Relaxed structures: B3P2Sb

In B3P2Sb, every Sb atom was replaced by N or Bi. Each began in the structure of B3P2Sb, and the atoms and the lattice relaxed within its symmetry.

B3P2Sb (P3m1), relaxed in r2SCAN (our DFT code):
{"group": "P3m1", "cell": {"a": 3.386, "c": 16.62}, "sites": [["B", "1a", 0, 0, 0.022], ["B", "1a", 0, 0, 0.4895], ["B", "1b", "1/3", "2/3", 0.1772], ["B", "1b", "1/3", "2/3", 0.6433], ["B", "1c", "2/3", "1/3", 0.3334], ["B", "1c", "2/3", "1/3", 0.8312], ["P", "1a", 0, 0, 0.3713], ["P", "1b", "1/3", "2/3", 0.0587], ["P", "1b", "1/3", "2/3", 0.5276], ["P", "1c", "2/3", "1/3", 0.2151], ["Sb", "1a", 0, 0, 0.884], ["Sb", "1c", "2/3", "1/3", 0.6968]]}

B3P2Sb (P3m1), relaxed in PBEsol (our DFT code):
{"group": "P3m1", "cell": {"a": 3.369, "c": 16.557}, "sites": [["B", "1a", 0, 0, 0.0227], ["B", "1a", 0, 0, 0.4891], ["B", "1b", "1/3", "2/3", 0.1776], ["B", "1b", "1/3", "2/3", 0.6426], ["B", "1c", "2/3", "1/3", 0.3334], ["B", "1c", "2/3", "1/3", 0.8311], ["P", "1a", 0, 0, 0.3708], ["P", "1b", "1/3", "2/3", 0.0591], ["P", "1b", "1/3", "2/3", 0.5268], ["P", "1c", "2/3", "1/3", 0.2149], ["Sb", "1a", 0, 0, 0.8849], ["Sb", "1c", "2/3", "1/3", 0.697]]}

B3P2Sb (P3m1), relaxed in LDA (VASP):
{"group": "P3m1", "cell": {"a": 3.356, "c": 16.497}, "sites": [["B", "1a", 0, 0, 0.0232], ["B", "1a", 0, 0, 0.4889], ["B", "1b", "1/3", "2/3", 0.1777], ["B", "1b", "1/3", "2/3", 0.6421], ["B", "1c", "2/3", "1/3", 0.3333], ["B", "1c", "2/3", "1/3", 0.831], ["P", "1a", 0, 0, 0.3707], ["P", "1b", "1/3", "2/3", 0.0594], ["P", "1b", "1/3", "2/3", 0.5265], ["P", "1c", "2/3", "1/3", 0.2151], ["Sb", "1a", 0, 0, 0.8852], ["Sb", "1c", "2/3", "1/3", 0.6969]]}

B3P2Sb (P3m1), relaxed in r2SCAN+SOC (our DFT code):
{"group": "P3m1", "cell": {"a": 3.386, "c": 16.62}, "sites": [["B", "1a", 0, 0, 0.0221], ["B", "1a", 0, 0, 0.4894], ["B", "1b", "1/3", "2/3", 0.1772], ["B", "1b", "1/3", "2/3", 0.6433], ["B", "1c", "2/3", "1/3", 0.3334], ["B", "1c", "2/3", "1/3", 0.8312], ["P", "1a", 0, 0, 0.3713], ["P", "1b", "1/3", "2/3", 0.0588], ["P", "1b", "1/3", "2/3", 0.5275], ["P", "1c", "2/3", "1/3", 0.215], ["Sb", "1a", 0, 0, 0.884], ["Sb", "1c", "2/3", "1/3", 0.6968]]}

B3P2Sb (P3m1), relaxed in HSE06 (our DFT code):
{"group": "P3m1", "cell": {"a": 3.374, "c": 16.563}, "sites": [["B", "1a", 0, 0, 0.0219], ["B", "1a", 0, 0, 0.4896], ["B", "1b", "1/3", "2/3", 0.1772], ["B", "1b", "1/3", "2/3", 0.6435], ["B", "1c", "2/3", "1/3", 0.3334], ["B", "1c", "2/3", "1/3", 0.8312], ["P", "1a", 0, 0, 0.3712], ["P", "1b", "1/3", "2/3", 0.0586], ["P", "1b", "1/3", "2/3", 0.5275], ["P", "1c", "2/3", "1/3", 0.2149], ["Sb", "1a", 0, 0, 0.8841], ["Sb", "1c", "2/3", "1/3", 0.6969]]}

B3P2Sb (P3m1), relaxed in HISS (our DFT code):
{"group": "P3m1", "cell": {"a": 3.363, "c": 16.499}, "sites": [["B", "1a", 0, 0, 0.0215], ["B", "1a", 0, 0, 0.4898], ["B", "1b", "1/3", "2/3", 0.177], ["B", "1b", "1/3", "2/3", 0.6439], ["B", "1c", "2/3", "1/3", 0.3334], ["B", "1c", "2/3", "1/3", 0.8312], ["P", "1a", 0, 0, 0.3713], ["P", "1b", "1/3", "2/3", 0.0583], ["P", "1b", "1/3", "2/3", 0.5278], ["P", "1c", "2/3", "1/3", 0.2149], ["Sb", "1a", 0, 0, 0.8838], ["Sb", "1c", "2/3", "1/3", 0.697]]}

B3P2N (P3m1), unstable to distortion according to a learned potential, relaxed in r2SCAN (our DFT code):
{"group": "P3m1", "cell": {"a": 3.03, "c": 14.729}, "sites": [["B", "1a", 0, 0, 0.5133], ["B", "1a", 0, 0, 0.9718], ["B", "1b", "1/3", "2/3", 0.1539], ["B", "1b", "1/3", "2/3", 0.6926], ["B", "1c", "2/3", "1/3", 0.3336], ["B", "1c", "2/3", "1/3", 0.8299], ["N", "1a", 0, 0, 0.8646], ["N", "1c", "2/3", "1/3", 0.7265], ["P", "1a", 0, 0, 0.3807], ["P", "1b", "1/3", "2/3", 0.0217], ["P", "1b", "1/3", "2/3", 0.5603], ["P", "1c", "2/3", "1/3", 0.201]]}

B3P2N (P3m1), unstable to distortion according to a learned potential, relaxed in PBEsol (our DFT code):
{"group": "P3m1", "cell": {"a": 3.016, "c": 14.709}, "sites": [["B", "1a", 0, 0, 0.5132], ["B", "1a", 0, 0, 0.9712], ["B", "1b", "1/3", "2/3", 0.1536], ["B", "1b", "1/3", "2/3", 0.6932], ["B", "1c", "2/3", "1/3", 0.3333], ["B", "1c", "2/3", "1/3", 0.8302], ["N", "1a", 0, 0, 0.8643], ["N", "1c", "2/3", "1/3", 0.7264], ["P", "1a", 0, 0, 0.3809], ["P", "1b", "1/3", "2/3", 0.0218], ["P", "1b", "1/3", "2/3", 0.5606], ["P", "1c", "2/3", "1/3", 0.2012]]}

B3P2N (P3m1), unstable to distortion according to a learned potential, relaxed in LDA (VASP):
{"group": "P3m1", "cell": {"a": 2.999, "c": 14.633}, "sites": [["B", "1a", 0, 0, 0.5133], ["B", "1a", 0, 0, 0.9711], ["B", "1b", "1/3", "2/3", 0.1535], ["B", "1b", "1/3", "2/3", 0.6934], ["B", "1c", "2/3", "1/3", 0.3333], ["B", "1c", "2/3", "1/3", 0.8302], ["N", "1a", 0, 0, 0.8642], ["N", "1c", "2/3", "1/3", 0.7264], ["P", "1a", 0, 0, 0.381], ["P", "1b", "1/3", "2/3", 0.0217], ["P", "1b", "1/3", "2/3", 0.5608], ["P", "1c", "2/3", "1/3", 0.2011]]}

B3P2N (P3m1), unstable to distortion according to a learned potential, relaxed in r2SCAN+SOC (our DFT code):
{"group": "P3m1", "cell": {"a": 3.03, "c": 14.729}, "sites": [["B", "1a", 0, 0, 0.5133], ["B", "1a", 0, 0, 0.9718], ["B", "1b", "1/3", "2/3", 0.1539], ["B", "1b", "1/3", "2/3", 0.6926], ["B", "1c", "2/3", "1/3", 0.3336], ["B", "1c", "2/3", "1/3", 0.8299], ["N", "1a", 0, 0, 0.8646], ["N", "1c", "2/3", "1/3", 0.7265], ["P", "1a", 0, 0, 0.3807], ["P", "1b", "1/3", "2/3", 0.0217], ["P", "1b", "1/3", "2/3", 0.5603], ["P", "1c", "2/3", "1/3", 0.201]]}

B3P2N (P3m1), unstable to distortion according to a learned potential, relaxed in HSE06 (our DFT code):
{"group": "P3m1", "cell": {"a": 3.016, "c": 14.696}, "sites": [["B", "1a", 0, 0, 0.5133], ["B", "1a", 0, 0, 0.9712], ["B", "1b", "1/3", "2/3", 0.1536], ["B", "1b", "1/3", "2/3", 0.6933], ["B", "1c", "2/3", "1/3", 0.3334], ["B", "1c", "2/3", "1/3", 0.8301], ["N", "1a", 0, 0, 0.8644], ["N", "1c", "2/3", "1/3", 0.7265], ["P", "1a", 0, 0, 0.3809], ["P", "1b", "1/3", "2/3", 0.0216], ["P", "1b", "1/3", "2/3", 0.5606], ["P", "1c", "2/3", "1/3", 0.201]]}

B3P2N (P3m1), unstable to distortion according to a learned potential, relaxed in HISS (our DFT code):
{"group": "P3m1", "cell": {"a": 3.003, "c": 14.641}, "sites": [["B", "1a", 0, 0, 0.5134], ["B", "1a", 0, 0, 0.9712], ["B", "1b", "1/3", "2/3", 0.1537], ["B", "1b", "1/3", "2/3", 0.6933], ["B", "1c", "2/3", "1/3", 0.3335], ["B", "1c", "2/3", "1/3", 0.8302], ["N", "1a", 0, 0, 0.8644], ["N", "1c", "2/3", "1/3", 0.7264], ["P", "1a", 0, 0, 0.3809], ["P", "1b", "1/3", "2/3", 0.0216], ["P", "1b", "1/3", "2/3", 0.5605], ["P", "1c", "2/3", "1/3", 0.201]]}

B3P2Bi (P3m1), relaxed in r2SCAN (our DFT code):
{"group": "P3m1", "cell": {"a": 3.434, "c": 16.957}, "sites": [["B", "1a", 0, 0, 0.0309], ["B", "1a", 0, 0, 0.4851], ["B", "1b", "1/3", "2/3", 0.1809], ["B", "1b", "1/3", "2/3", 0.6347], ["B", "1c", "2/3", "1/3", 0.3329], ["B", "1c", "2/3", "1/3", 0.8299], ["Bi", "1a", 0, 0, 0.8884], ["Bi", "1c", "2/3", "1/3", 0.6939], ["P", "1a", 0, 0, 0.3693], ["P", "1b", "1/3", "2/3", 0.0647], ["P", "1b", "1/3", "2/3", 0.5222], ["P", "1c", "2/3", "1/3", 0.217]]}

B3P2Bi (P3m1), relaxed in PBEsol (our DFT code):
{"group": "P3m1", "cell": {"a": 3.415, "c": 16.886}, "sites": [["B", "1a", 0, 0, 0.0316], ["B", "1a", 0, 0, 0.4848], ["B", "1b", "1/3", "2/3", 0.1813], ["B", "1b", "1/3", "2/3", 0.6341], ["B", "1c", "2/3", "1/3", 0.3329], ["B", "1c", "2/3", "1/3", 0.8298], ["Bi", "1a", 0, 0, 0.8894], ["Bi", "1c", "2/3", "1/3", 0.6942], ["P", "1a", 0, 0, 0.3688], ["P", "1b", "1/3", "2/3", 0.0651], ["P", "1b", "1/3", "2/3", 0.5213], ["P", "1c", "2/3", "1/3", 0.2168]]}

B3P2Bi (P3m1), relaxed in LDA (VASP):
{"group": "P3m1", "cell": {"a": 3.404, "c": 16.847}, "sites": [["B", "1a", 0, 0, 0.0326], ["B", "1a", 0, 0, 0.4843], ["B", "1b", "1/3", "2/3", 0.1817], ["B", "1b", "1/3", "2/3", 0.633], ["B", "1c", "2/3", "1/3", 0.3328], ["B", "1c", "2/3", "1/3", 0.8296], ["Bi", "1a", 0, 0, 0.8901], ["Bi", "1c", "2/3", "1/3", 0.6938], ["P", "1a", 0, 0, 0.3685], ["P", "1b", "1/3", "2/3", 0.0658], ["P", "1b", "1/3", "2/3", 0.5207], ["P", "1c", "2/3", "1/3", 0.2171]]}

B3P2Bi (P3m1), relaxed in r2SCAN+SOC (our DFT code):
{"group": "P3m1", "cell": {"a": 3.432, "c": 16.956}, "sites": [["B", "1a", 0, 0, 0.0309], ["B", "1a", 0, 0, 0.4852], ["B", "1b", "1/3", "2/3", 0.1809], ["B", "1b", "1/3", "2/3", 0.6348], ["B", "1c", "2/3", "1/3", 0.3329], ["B", "1c", "2/3", "1/3", 0.8299], ["Bi", "1a", 0, 0, 0.8883], ["Bi", "1c", "2/3", "1/3", 0.6938], ["P", "1a", 0, 0, 0.3694], ["P", "1b", "1/3", "2/3", 0.0647], ["P", "1b", "1/3", "2/3", 0.5222], ["P", "1c", "2/3", "1/3", 0.217]]}

B3P2Bi (P3m1), relaxed in HSE06 (our DFT code):
{"group": "P3m1", "cell": {"a": 3.423, "c": 16.867}, "sites": [["B", "1a", 0, 0, 0.0293], ["B", "1a", 0, 0, 0.486], ["B", "1b", "1/3", "2/3", 0.1804], ["B", "1b", "1/3", "2/3", 0.6359], ["B", "1c", "2/3", "1/3", 0.3331], ["B", "1c", "2/3", "1/3", 0.8302], ["Bi", "1a", 0, 0, 0.8877], ["Bi", "1c", "2/3", "1/3", 0.6941], ["P", "1a", 0, 0, 0.3698], ["P", "1b", "1/3", "2/3", 0.0638], ["P", "1b", "1/3", "2/3", 0.5229], ["P", "1c", "2/3", "1/3", 0.2168]]}

B3P2Bi (P3m1), relaxed in HISS (our DFT code):
{"group": "P3m1", "cell": {"a": 3.411, "c": 16.791}, "sites": [["B", "1a", 0, 0, 0.0284], ["B", "1a", 0, 0, 0.4864], ["B", "1b", "1/3", "2/3", 0.18], ["B", "1b", "1/3", "2/3", 0.6368], ["B", "1c", "2/3", "1/3", 0.3332], ["B", "1c", "2/3", "1/3", 0.8303], ["Bi", "1a", 0, 0, 0.8871], ["Bi", "1c", "2/3", "1/3", 0.6941], ["P", "1a", 0, 0, 0.3701], ["P", "1b", "1/3", "2/3", 0.0633], ["P", "1b", "1/3", "2/3", 0.5235], ["P", "1c", "2/3", "1/3", 0.2167]]}

B3P2Bi (P3m1), held on the lattice of B3P2Sb, relaxed in r2SCAN (our DFT code):
{"group": "P3m1", "cell": {"a": 3.387, "c": 16.62}, "sites": [["B", "1a", 0, 0, 0.031], ["B", "1a", 0, 0, 0.4852], ["B", "1b", "1/3", "2/3", 0.1811], ["B", "1b", "1/3", "2/3", 0.6347], ["B", "1c", "2/3", "1/3", 0.333], ["B", "1c", "2/3", "1/3", 0.83], ["Bi", "1a", 0, 0, 0.8893], ["Bi", "1c", "2/3", "1/3", 0.6945], ["P", "1a", 0, 0, 0.3688], ["P", "1b", "1/3", "2/3", 0.0644], ["P", "1b", "1/3", "2/3", 0.5216], ["P", "1c", "2/3", "1/3", 0.2165]]}

B3P2Bi (P3m1), held on the lattice of B3P2Sb, relaxed in PBEsol (our DFT code):
{"group": "P3m1", "cell": {"a": 3.369, "c": 16.557}, "sites": [["B", "1a", 0, 0, 0.0316], ["B", "1a", 0, 0, 0.4849], ["B", "1b", "1/3", "2/3", 0.1815], ["B", "1b", "1/3", "2/3", 0.6341], ["B", "1c", "2/3", "1/3", 0.333], ["B", "1c", "2/3", "1/3", 0.8299], ["Bi", "1a", 0, 0, 0.8902], ["Bi", "1c", "2/3", "1/3", 0.6947], ["P", "1a", 0, 0, 0.3682], ["P", "1b", "1/3", "2/3", 0.0647], ["P", "1b", "1/3", "2/3", 0.5208], ["P", "1c", "2/3", "1/3", 0.2164]]}

B3P2Bi (P3m1), held on the lattice of B3P2Sb, relaxed in LDA (VASP):
{"group": "P3m1", "cell": {"a": 3.356, "c": 16.496}, "sites": [["B", "1a", 0, 0, 0.0325], ["B", "1a", 0, 0, 0.4845], ["B", "1b", "1/3", "2/3", 0.1818], ["B", "1b", "1/3", "2/3", 0.6331], ["B", "1c", "2/3", "1/3", 0.333], ["B", "1c", "2/3", "1/3", 0.8298], ["Bi", "1a", 0, 0, 0.8908], ["Bi", "1c", "2/3", "1/3", 0.6943], ["P", "1a", 0, 0, 0.3681], ["P", "1b", "1/3", "2/3", 0.0653], ["P", "1b", "1/3", "2/3", 0.5202], ["P", "1c", "2/3", "1/3", 0.2166]]}

B3P2Bi (P3m1), held on the lattice of B3P2Sb, relaxed in r2SCAN+SOC (our DFT code):
{"group": "P3m1", "cell": {"a": 3.386, "c": 16.62}, "sites": [["B", "1a", 0, 0, 0.0309], ["B", "1a", 0, 0, 0.4853], ["B", "1b", "1/3", "2/3", 0.181], ["B", "1b", "1/3", "2/3", 0.6349], ["B", "1c", "2/3", "1/3", 0.333], ["B", "1c", "2/3", "1/3", 0.8301], ["Bi", "1a", 0, 0, 0.8892], ["Bi", "1c", "2/3", "1/3", 0.6944], ["P", "1a", 0, 0, 0.3688], ["P", "1b", "1/3", "2/3", 0.0643], ["P", "1b", "1/3", "2/3", 0.5217], ["P", "1c", "2/3", "1/3", 0.2165]]}

B3P2Bi (P3m1), held on the lattice of B3P2Sb, relaxed in HSE06 (our DFT code):
{"group": "P3m1", "cell": {"a": 3.375, "c": 16.563}, "sites": [["B", "1a", 0, 0, 0.0296], ["B", "1a", 0, 0, 0.4859], ["B", "1b", "1/3", "2/3", 0.1806], ["B", "1b", "1/3", "2/3", 0.6357], ["B", "1c", "2/3", "1/3", 0.3332], ["B", "1c", "2/3", "1/3", 0.8302], ["Bi", "1a", 0, 0, 0.8886], ["Bi", "1c", "2/3", "1/3", 0.6946], ["P", "1a", 0, 0, 0.3692], ["P", "1b", "1/3", "2/3", 0.0637], ["P", "1b", "1/3", "2/3", 0.5223], ["P", "1c", "2/3", "1/3", 0.2164]]}

B3P2Bi (P3m1), held on the lattice of B3P2Sb, relaxed in HISS (our DFT code):
{"group": "P3m1", "cell": {"a": 3.363, "c": 16.499}, "sites": [["B", "1a", 0, 0, 0.0287], ["B", "1a", 0, 0, 0.4863], ["B", "1b", "1/3", "2/3", 0.1802], ["B", "1b", "1/3", "2/3", 0.6365], ["B", "1c", "2/3", "1/3", 0.3333], ["B", "1c", "2/3", "1/3", 0.8303], ["Bi", "1a", 0, 0, 0.888], ["Bi", "1c", "2/3", "1/3", 0.6946], ["P", "1a", 0, 0, 0.3696], ["P", "1b", "1/3", "2/3", 0.0632], ["P", "1b", "1/3", "2/3", 0.5229], ["P", "1c", "2/3", "1/3", 0.2164]]}
